TaNbC2 (P3m1)

TaNbC2 was modelled from TaNbN2 (P3m1; itself made from NbN by substitution) by replacing N by C, then rearranging the Nb and Ta atoms into a pattern of space group P3m1.

Structure relaxed by PBE in our DFT code. Relaxed separately: the machine-learned potential MACE-MPA-0.

Computing times, on virtual CPUs of a shared Intel Xeon (Granite Rapids) server
Method | k-points | One run
PBE (our DFT code) | 9×9×2 | 50 s on 1 CPU
r2SCAN (VASP) | 9×9×2 | not given
MACE-MPA-0 | n/a | under 1 s on 1 CPU
One run is the wall time to compute the 12-atom cell from scratch, at fixed geometry with those k-points, plus any analysis of its bands, orbitals and charges, which differs between methods.

The density of states is a broadened average over interpolated bands, and can be 20% or more from the value at the Fermi level itself. The orbitals' densities at the program's own Fermi level add up to more than the PBE density of states. Two such values in three are over 10% too low, and some by half. The formation energy's elemental references include diamond-cubic C. The k-mesh alone can make changes of about 3% in the density of states, so its trend here is hardly resolved.

Formation energy (eV/atom): PBE gives −0.473, MACE-MPA-0 gives −0.450
Volume per atom (Å³): PBE gives 13.22, MACE-MPA-0 gives 13.12
Bulk modulus (GPa): PBE gives 245, MACE-MPA-0 gives 304
Density of states within 0.4 eV of E_F (states/eV per atom): PBE gives 0.44
Shear modulus (GPa): PBE gives 105, MACE-MPA-0 gives 80

It has no band gap in PBE, and the states at the Fermi level are mainly Nb d and Ta d.

A sample of this composition has been made, with a cell that fits Fm-3m (Demirskyi et al., 2022).

At 0 K, MACE-MPA-0 finds no imaginary vibration in a supercell of 48 atoms.

The crystal is trigonal (P3m1). Its primitive cell in fractional coordinates:
a, b, c = 3.72, 3.72, 13.237 Å; α, β, γ = 90°, 90°, 120°
C 0.6667 0.3333 0.149
C 0.3333 0.6667 0.3157
C 0.6667 0.3333 0.4808
C 0.3333 0.6667 0.6482
C 0.6667 0.3333 0.8149
C 0.3333 0.6667 0.9808
Nb 0.6667 0.3333 0.9821
Nb 0.6667 0.3333 0.648
Nb 0.3333 0.6667 0.148
Ta 0.3333 0.6667 0.8146
Ta 0.6667 0.3333 0.3147
Ta 0.3333 0.6667 0.4822